Relaxed structures: PbCdTe2

In PbCdTe2, every Cd atom was replaced by Zn, Sn or Hg. Each began in the structure of PbCdTe2, and the atoms and the lattice relaxed within its symmetry.

PbCdTe2 (Amm2), unstable to distortion according to a learned potential, relaxed in rev-vdW-DF2 (VASP):
{"group": "Amm2", "cell": {"a": 4.55, "b": 4.36, "c": 12.966}, "sites": [["Cd", "2b", 0.5, 0, 0.6512], ["Pb", "2a", 0, 0, 0.358], ["Te", "2a", 0, 0, 0.1186], ["Te", "2b", 0.5, 0, 0.8722]]}

PbZnTe2 (Amm2), unstable to distortion according to a learned potential, relaxed in rev-vdW-DF2 (VASP):
{"group": "Amm2", "cell": {"a": 4.048, "b": 4.071, "c": 14.594}, "sites": [["Pb", "2a", 0, 0, 0.5777], ["Te", "2a", 0, 0, 0.8955], ["Te", "2b", 0.5, 0, 0.1721], ["Zn", "2b", 0.5, 0, 0.3547]]}

PbSnTe2 (Amm2), relaxed in r2SCAN+rVV10 (VASP):
{"group": "Amm2", "cell": {"a": 4.613, "b": 4.531, "c": 12.55}, "sites": [["Pb", "2a", 0, 0, 0.375], ["Sn", "2b", 0.5, 0, 0.6313], ["Te", "2a", 0, 0, 0.1325], ["Te", "2b", 0.5, 0, 0.8612]]}

PbHgTe2 (Amm2), unstable to distortion according to a learned potential, relaxed in rev-vdW-DF2 (VASP):
{"group": "Amm2", "cell": {"a": 4.479, "b": 4.302, "c": 13.303}, "sites": [["Hg", "2b", 0.5, 0, 0.6554], ["Pb", "2a", 0, 0, 0.3449], ["Te", "2a", 0, 0, 0.1143], ["Te", "2b", 0.5, 0, 0.8854]]}

PbZnTe2 (Amm2), held on the lattice of PbCdTe2, relaxed in r2SCAN+rVV10 (VASP):
{"group": "Amm2", "cell": {"a": 4.52, "b": 4.353, "c": 13.08}, "sites": [["Pb", "2a", 0, 0, 0.3578], ["Te", "2a", 0, 0, 0.1228], ["Te", "2b", 0.5, 0, 0.8591], ["Zn", "2b", 0.5, 0, 0.6603]]}

PbZnTe2 (Amm2), held on the lattice of PbCdTe2, relaxed in rev-vdW-DF2 (VASP):
{"group": "Amm2", "cell": {"a": 4.55, "b": 4.36, "c": 12.966}, "sites": [["Pb", "2a", 0, 0, 0.3591], ["Te", "2a", 0, 0, 0.1199], ["Te", "2b", 0.5, 0, 0.8624], ["Zn", "2b", 0.5, 0, 0.6586]]}
